In4NPSb2 (I-4)

This crystal was built from In4NPAs2 (I-4; itself made from InAs by substitution) by replacing As by Sb.

Our DFT code relaxed the cell in r2SCAN, with our DFT code's soft PAW datasets, plane waves to 500 eV, Gaussian smearing of 0.02 eV. A copy was also relaxed with PBEsol (our DFT code), the machine-learned potential PET-OMat-S and the hybrid r2SCAN50 (our DFT code).

Computing times, on virtual CPUs of a shared AMD EPYC server
Method | k-points | One run
r2SCAN (our DFT code) | 6×6×6 | 73 s on 1 CPU
r2SCAN (VASP) | 6×6×6 | not given
PBEsol (our DFT code) | 6×6×6 | 39 s on 1 CPU
r2SCAN50 (our DFT code) | 3×3×3 | 2.2 min on 1 CPU
HSE06 (VASP) | 3×3×3 | not given
PET-OMat-S | n/a | under 1 s on 1 CPU
One run is the wall time to compute the 8-atom cell from scratch, at fixed geometry with those k-points, plus any analysis of its bands, orbitals and charges, which differs between methods. Semilocal runs correct the energies, forces and stresses of r2SCAN50 (our DFT code) and HSE06 (VASP) for a coarse k-mesh, and a single run's time leaves them out.

The formation energy's elemental references include orthorhombic P. The hardness isn't simulated, but is estimated as 0.151 times the shear modulus, by Teter's empirical rule. In tests on known covalent crystals, that was typically within 20% of the measured hardness, and at times 50% off. It leaves out the hardening of real samples by alloying, dopants and other defects. r2SCAN50 is a global hybrid on r2SCAN.

The crystal is tetragonal, I-4 (No. 82), with a = 6.034 Å, c = 11.698 Å. Its sites are N 2b (0, 0, 1/2); P 2c (0, 1/2, 1/4); Sb 2a (0, 0, 0), 2d (1/2, 0, 1/4); In 8g (0.188, 0.222, 0.3855). In has 1 N at 2.21, 1 P at 2.57 and 2 Sb at 2.80 to 2.85 Å.

Formation energy (eV/atom): r2SCAN gives −0.126, PBEsol gives 0.006, PET-OMat-S gives −0.005
Volume per atom (Å³): r2SCAN gives 26.62, PBEsol gives 26.19, PET-OMat-S gives 27.46, r2SCAN50 gives 25.45
Bulk modulus (GPa): PBEsol gives 63, PET-OMat-S gives 53
Vickers hardness estimate (GPa): PBEsol gives 3.9, PET-OMat-S gives 3.8
Shear modulus (GPa): PBEsol gives 26, PET-OMat-S gives 25
Debye temperature from elasticity (K): PBEsol gives 236, PET-OMat-S gives 233

It has no band gap in r2SCAN.

At 0 K, r2SCAN finds no imaginary vibration at the zone centre.